Relaxed structures: CaZnGe

In CaZnGe, one Zn atom in 8 was replaced by Al, Ni or Cu. All runs used one cell of 24 atoms, in which the atoms and the lattice relaxed.

CaZnGe (P63/mmc), relaxed in vdW-DF3-opt1 (Quantum ESPRESSO):
{"group": "P6_3/mmc", "cell": {"a": 4.243, "c": 7.996}, "sites": [["Ca", "2a", 0, 0, 0], ["Ge", "2d", "1/3", "2/3", 0.75], ["Zn", "2c", "1/3", "2/3", 0.25]]}

CaZnGe (P63/mmc), relaxed in LDA (CP2K):
{"group": "P6_3/mmc", "cell": {"a": 4.193, "c": 8.01}, "sites": [["Ca", "2a", 0, 0, 0], ["Ge", "2d", "1/3", "2/3", 0.75], ["Zn", "2c", "1/3", "2/3", 0.25]]}

Al substituting for Zn in CaZnGe (P63/mmc), 1 in 8, relaxed in r2SCAN (our DFT code):
{"group": "P-6m2", "cell": {"a": 8.481, "c": 8.424}, "sites": [["Al", "1f", "2/3", "1/3", 0.5], ["Ca", "2h", "1/3", "2/3", 0.2465], ["Ca", "6n", 0.3308, 0.1654, 0.2456], ["Ge", "1b", 0, 0, 0.5], ["Ge", "1e", "2/3", "1/3", 0], ["Ge", "3j", 0.1668, 0.3337, 0], ["Ge", "3k", 0.0023, 0.5012, 0.5], ["Zn", "1a", 0, 0, 0], ["Zn", "3j", 0.5, 0.0001, 0], ["Zn", "3k", 0.1653, 0.3306, 0.5]]}

Al substituting for Zn in CaZnGe (P63/mmc), 1 in 8, relaxed in PBEsol (our DFT code):
{"group": "P-6m2", "cell": {"a": 8.486, "c": 8.135}, "sites": [["Al", "1a", 0, 0, 0], ["Ca", "2h", "1/3", "2/3", 0.2524], ["Ca", "6n", 0.3361, 0.168, 0.2542], ["Ge", "1b", 0, 0, 0.5], ["Ge", "1e", "2/3", "1/3", 0], ["Ge", "3j", 0.1679, 0.3358, 0], ["Ge", "3k", 0.0007, 0.5004, 0.5], ["Zn", "1f", "2/3", "1/3", 0.5], ["Zn", "3j", 0.5013, 0.0027, 0], ["Zn", "3k", 0.1666, 0.3333, 0.5]]}

Al substituting for Zn in CaZnGe (P63/mmc), 1 in 8, relaxed in vdW-DF3-opt1 (Quantum ESPRESSO):
{"group": "P-6m2", "cell": {"a": 8.475, "c": 8.09}, "sites": [["Al", "1b", 0, 0, 0.5], ["Ca", "2h", "1/3", "2/3", 0.2479], ["Ca", "6n", 0.3363, 0.1682, 0.2457], ["Ge", "1a", 0, 0, 0], ["Ge", "1f", "2/3", "1/3", 0.5], ["Ge", "3j", 0.0009, 0.5005, 0], ["Ge", "3k", 0.1675, 0.335, 0.5], ["Zn", "1e", "2/3", "1/3", 0], ["Zn", "3j", 0.1666, 0.3332, 0], ["Zn", "3k", 0.5013, 0.0026, 0.5]]}

Al substituting for Zn in CaZnGe (P63/mmc), 1 in 8, relaxed in HSE06 (our DFT code):
{"group": "P-6m2", "cell": {"a": 8.562, "c": 8.411}, "sites": [["Al", "1a", 0, 0, 0], ["Ca", "2h", "1/3", "2/3", 0.254], ["Ca", "6n", 0.335, 0.1675, 0.2541], ["Ge", "1b", 0, 0, 0.5], ["Ge", "1e", "2/3", "1/3", 0], ["Ge", "3j", 0.1671, 0.3343, 0], ["Ge", "3k", 0.0004, 0.5002, 0.5], ["Zn", "1f", "2/3", "1/3", 0.5], ["Zn", "3j", 0.5014, 0.0027, 0], ["Zn", "3k", 0.1666, 0.3332, 0.5]]}

Al substituting for Zn in CaZnGe (P63/mmc), 1 in 8, relaxed in LDA (CP2K):
{"group": "P-6m2", "cell": {"a": 8.373, "c": 8.11}, "sites": [["Al", "1c", "1/3", "2/3", 0], ["Ca", "2i", "2/3", "1/3", 0.2524], ["Ca", "6n", 0.1651, 0.3303, 0.2543], ["Ge", "1a", 0, 0, 0], ["Ge", "1d", "1/3", "2/3", 0.5], ["Ge", "3j", 0.5011, 0.0022, 0], ["Ge", "3k", 0.334, 0.167, 0.5], ["Zn", "1b", 0, 0, 0.5], ["Zn", "3j", 0.3306, 0.1653, 0], ["Zn", "3k", 0.0002, 0.5001, 0.5]]}

Ni substituting for Zn in CaZnGe (P63/mmc), 1 in 8, relaxed in r2SCAN (our DFT code):
{"group": "P-6m2", "cell": {"a": 8.416, "c": 8.429}, "sites": [["Ca", "2h", "1/3", "2/3", 0.2495], ["Ca", "6n", 0.3408, 0.1704, 0.2531], ["Ge", "1b", 0, 0, 0.5], ["Ge", "1e", "2/3", "1/3", 0], ["Ge", "3j", 0.1664, 0.3329, 0], ["Ge", "3k", 0.5062, 0.0124, 0.5], ["Ni", "1f", "2/3", "1/3", 0.5], ["Zn", "1a", 0, 0, 0], ["Zn", "3j", 0.0004, 0.5002, 0], ["Zn", "3k", 0.1681, 0.3361, 0.5]]}

Ni substituting for Zn in CaZnGe (P63/mmc), 1 in 8, relaxed in PBEsol (our DFT code):
{"group": "P-6m2", "cell": {"a": 8.397, "c": 8.233}, "sites": [["Ca", "2h", "1/3", "2/3", 0.2498], ["Ca", "6n", 0.3256, 0.1628, 0.2465], ["Ge", "1b", 0, 0, 0.5], ["Ge", "1e", "2/3", "1/3", 0], ["Ge", "3j", 0.1603, 0.3206, 0], ["Ge", "3k", 0.5002, 0.0004, 0.5], ["Ni", "1a", 0, 0, 0], ["Zn", "1f", "2/3", "1/3", 0.5], ["Zn", "3j", 0.003, 0.5015, 0], ["Zn", "3k", 0.1668, 0.3337, 0.5]]}

Ni substituting for Zn in CaZnGe (P63/mmc), 1 in 8, relaxed in vdW-DF3-opt1 (Quantum ESPRESSO):
{"group": "P-6m2", "cell": {"a": 8.396, "c": 8.157}, "sites": [["Ca", "2h", "1/3", "2/3", 0.2503], ["Ca", "6n", 0.3256, 0.1628, 0.2534], ["Ge", "1a", 0, 0, 0], ["Ge", "1f", "2/3", "1/3", 0.5], ["Ge", "3j", 0.5002, 0.0004, 0], ["Ge", "3k", 0.1605, 0.321, 0.5], ["Ni", "1b", 0, 0, 0.5], ["Zn", "1e", "2/3", "1/3", 0], ["Zn", "3j", 0.1668, 0.3337, 0], ["Zn", "3k", 0.003, 0.5015, 0.5]]}

Ni substituting for Zn in CaZnGe (P63/mmc), 1 in 8, relaxed in HSE06 (our DFT code):
{"group": "P-6m2", "cell": {"a": 8.496, "c": 8.435}, "sites": [["Ca", "2h", "1/3", "2/3", 0.2517], ["Ca", "6n", 0.3412, 0.1706, 0.248], ["Ge", "1a", 0, 0, 0], ["Ge", "1f", "2/3", "1/3", 0.5], ["Ge", "3j", 0.5072, 0.0144, 0], ["Ge", "3k", 0.1664, 0.3329, 0.5], ["Ni", "1e", "2/3", "1/3", 0], ["Zn", "1b", 0, 0, 0.5], ["Zn", "3j", 0.1681, 0.3362, 0], ["Zn", "3k", 0.0004, 0.5002, 0.5]]}

Ni substituting for Zn in CaZnGe (P63/mmc), 1 in 8, relaxed in LDA (CP2K):
{"group": "P-6m2", "cell": {"a": 8.307, "c": 8.121}, "sites": [["Ca", "2h", "1/3", "2/3", 0.2509], ["Ca", "6n", 0.3262, 0.1631, 0.2534], ["Ge", "1a", 0, 0, 0], ["Ge", "1f", "2/3", "1/3", 0.5], ["Ge", "3j", 0.5001, 0.0003, 0], ["Ge", "3k", 0.16, 0.32, 0.5], ["Ni", "1b", 0, 0, 0.5], ["Zn", "1e", "2/3", "1/3", 0], ["Zn", "3j", 0.1668, 0.3336, 0], ["Zn", "3k", 0.0034, 0.5017, 0.5]]}

Cu substituting for Zn in CaZnGe (P63/mmc), 1 in 8, relaxed in r2SCAN (our DFT code):
{"group": "P-6m2", "cell": {"a": 8.467, "c": 8.342}, "sites": [["Ca", "2h", "1/3", "2/3", 0.248], ["Ca", "6n", 0.3284, 0.1642, 0.2455], ["Cu", "1a", 0, 0, 0], ["Ge", "1b", 0, 0, 0.5], ["Ge", "1e", "2/3", "1/3", 0], ["Ge", "3j", 0.1639, 0.3277, 0], ["Ge", "3k", 0.5003, 0.0005, 0.5], ["Zn", "1f", "2/3", "1/3", 0.5], ["Zn", "3j", 0.0029, 0.5015, 0], ["Zn", "3k", 0.1668, 0.3337, 0.5]]}

Cu substituting for Zn in CaZnGe (P63/mmc), 1 in 8, relaxed in PBEsol (our DFT code):
{"group": "P-6m2", "cell": {"a": 8.488, "c": 7.977}, "sites": [["Ca", "2h", "1/3", "2/3", 0.2486], ["Ca", "6n", 0.3283, 0.1642, 0.2465], ["Cu", "1a", 0, 0, 0], ["Ge", "1b", 0, 0, 0.5], ["Ge", "1e", "2/3", "1/3", 0], ["Ge", "3j", 0.1637, 0.3273, 0], ["Ge", "3k", 0.5002, 0.0004, 0.5], ["Zn", "1f", "2/3", "1/3", 0.5], ["Zn", "3j", 0.003, 0.5015, 0], ["Zn", "3k", 0.1668, 0.3335, 0.5]]}

Cu substituting for Zn in CaZnGe (P63/mmc), 1 in 8, relaxed in vdW-DF3-opt1 (Quantum ESPRESSO):
{"group": "P-6m2", "cell": {"a": 8.478, "c": 7.93}, "sites": [["Ca", "2i", "2/3", "1/3", 0.2513], ["Ca", "6n", 0.1692, 0.3384, 0.2535], ["Cu", "1d", "1/3", "2/3", 0.5], ["Ge", "1b", 0, 0, 0.5], ["Ge", "1c", "1/3", "2/3", 0], ["Ge", "3j", 0.3328, 0.1664, 0], ["Ge", "3k", 0.0058, 0.5029, 0.5], ["Zn", "1a", 0, 0, 0], ["Zn", "3j", 0.5001, 0.0002, 0], ["Zn", "3k", 0.3364, 0.1682, 0.5]]}

Cu substituting for Zn in CaZnGe (P63/mmc), 1 in 8, relaxed in HSE06 (our DFT code):
{"group": "P-6m2", "cell": {"a": 8.551, "c": 8.339}, "sites": [["Ca", "2h", "1/3", "2/3", 0.2524], ["Ca", "6n", 0.328, 0.164, 0.2549], ["Cu", "1b", 0, 0, 0.5], ["Ge", "1a", 0, 0, 0], ["Ge", "1f", "2/3", "1/3", 0.5], ["Ge", "3j", 0.5002, 0.0005, 0], ["Ge", "3k", 0.164, 0.3281, 0.5], ["Zn", "1e", "2/3", "1/3", 0], ["Zn", "3j", 0.1669, 0.3337, 0], ["Zn", "3k", 0.0031, 0.5016, 0.5]]}

Cu substituting for Zn in CaZnGe (P63/mmc), 1 in 8, relaxed in LDA (CP2K):
{"group": "P-6m2", "cell": {"a": 8.381, "c": 7.947}, "sites": [["Ca", "2h", "1/3", "2/3", 0.2484], ["Ca", "6n", 0.3289, 0.1645, 0.2467], ["Cu", "1a", 0, 0, 0], ["Ge", "1b", 0, 0, 0.5], ["Ge", "1e", "2/3", "1/3", 0], ["Ge", "3j", 0.1637, 0.3275, 0], ["Ge", "3k", 0.5002, 0.0004, 0.5], ["Zn", "1f", "2/3", "1/3", 0.5], ["Zn", "3j", 0.003, 0.5015, 0], ["Zn", "3k", 0.1667, 0.3335, 0.5]]}
